Relaxed structures: BaCa2Sb2

In BaCa2Sb2, every Ca atom was replaced by Mg, Sr, Cd or Pb. Each began in the structure of BaCa2Sb2, and the atoms and the lattice relaxed within its symmetry.

BaMg2Sb2 (Cmc21), relaxed in PBEsol (VASP):
{"group": "Cmc2_1", "cell": {"a": 4.575, "b": 18.707, "c": 7.086}, "sites": [["Ba", "4a", 0, 0.3086, 0.4354], ["Mg", "4a", 0, 0.0954, 0.5572], ["Mg", "4a", 0, 0.4724, 0.7547], ["Sb", "4a", 0, 0.0526, 0.9535], ["Sb", "4a", 0, 0.3315, 0.9332]]}

BaCd2Sb2 (Cmc21), held on the lattice of BaCa2Sb2, relaxed in PBEsol (VASP):
{"group": "Cmc2_1", "cell": {"a": 5.041, "b": 19.301, "c": 7.207}, "sites": [["Ba", "4a", 0, 0.3174, 0.0888], ["Cd", "4a", 0, 0.1106, 0.9551], ["Cd", "4a", 0, 0.4744, 0.6407], ["Sb", "4a", 0, 0.0502, 0.5893], ["Sb", "4a", 0, 0.3254, 0.592]]}
